Relaxed structures: Ga2BAs3

In Ga2BAs3 at 1.5 GPa, every As atom was replaced by P or Sb. Each began in the structure of Ga2BAs3, and the atoms and the lattice relaxed at 1.5 GPa within its symmetry.

Ga2BP3 (P3m1), at 1.5 GPa, relaxed in r2SCAN (VASP):
{"group": "P3m1", "cell": {"a": 3.629, "c": 8.996}, "sites": [["B", "1a", 0, 0, 0.006], ["Ga", "1b", "1/3", "2/3", 0.6792], ["Ga", "1c", "2/3", "1/3", 0.3225], ["P", "1a", 0, 0, 0.2233], ["P", "1b", "1/3", "2/3", 0.9389], ["P", "1c", "2/3", "1/3", 0.5802]]}

Ga2BP3 (P3m1), at 1.5 GPa, relaxed in PBE (Quantum ESPRESSO):
{"group": "P3m1", "cell": {"a": 3.654, "c": 9.074}, "sites": [["B", "1a", 0, 0, 0.0061], ["Ga", "1b", "1/3", "2/3", 0.6799], ["Ga", "1c", "2/3", "1/3", 0.322], ["P", "1a", 0, 0, 0.222], ["P", "1b", "1/3", "2/3", 0.9401], ["P", "1c", "2/3", "1/3", 0.5799]]}

Ga2BSb3 (P3m1), at 1.5 GPa, relaxed in r2SCAN (VASP) (doubtful):
{"group": "P3m1", "cell": {"a": 4.102, "c": 10.16}, "sites": [["B", "1a", 0, 0, 0.0031], ["Ga", "1b", "1/3", "2/3", 0.6782], ["Ga", "1c", "2/3", "1/3", 0.3242], ["Sb", "1a", 0, 0, 0.2274], ["Sb", "1b", "1/3", "2/3", 0.9362], ["Sb", "1c", "2/3", "1/3", 0.5809]]}

Ga2BSb3 (P3m1), at 1.5 GPa, relaxed in PBE (Quantum ESPRESSO):
{"group": "P3m1", "cell": {"a": 4.133, "c": 10.264}, "sites": [["B", "1a", 0, 0, 0.0033], ["Ga", "1b", "1/3", "2/3", 0.679], ["Ga", "1c", "2/3", "1/3", 0.3238], ["Sb", "1a", 0, 0, 0.2256], ["Sb", "1b", "1/3", "2/3", 0.9375], ["Sb", "1c", "2/3", "1/3", 0.5806]]}
